NaCdSb (P4/nmm)

NaCdSb was built from KCdSb (P4/nmm) by replacing K by Na.

The geometry is from PBEsol (VASP, 450 eV cutoff) under symmetry constraints. Single-point runs followed with the hybrid HSE06 (VASP). Values from the machine-learned potential PET-OMAD-S follow a separate relaxation.

Computing times, on virtual CPUs of a shared Intel Xeon server
Method | k-points | One run
PBEsol (VASP) | 8×8×5 | 59 s on 1 CPU
HSE06 (VASP) | 5×5×3 | 5.3 min on 8 CPUs
PET-OMAD-S | n/a | under 1 s on 1 CPU
One run is the wall time to compute the 6-atom cell from scratch, at fixed geometry with those k-points, plus any analysis of its bands, orbitals and charges, which differs between methods.

Tetragonal, P4/nmm (No. 129, origin choice 1), with a = 4.594 Å, c = 7.628 Å
Na 2c (0, 1/2, 0.343)
Cd 2a (0, 0, 0)
Sb 2c (1/2, 0, 0.240)

At 0 K, PBEsol finds no imaginary vibration at the zone centre.

Property | PBEsol | HSE06 | PET-OMAD-S
Band gap (eV) | 0.15 | 0.87 | n/a
Formation energy (eV/atom) | −0.302 | n/a | −0.309
Volume per atom (Å³) | 26.83 | n/a | 26.97
Bulk modulus (GPa) | 31 | n/a | 29
Shear modulus (GPa) | 13 | n/a | 12
Debye temperature from elasticity (K) | 171 | n/a | 169
Highest TO phonon at Γ (cm⁻¹) | 161 | n/a | 152

The PBEsol gap is so narrow that the bands may be crossed or inverted.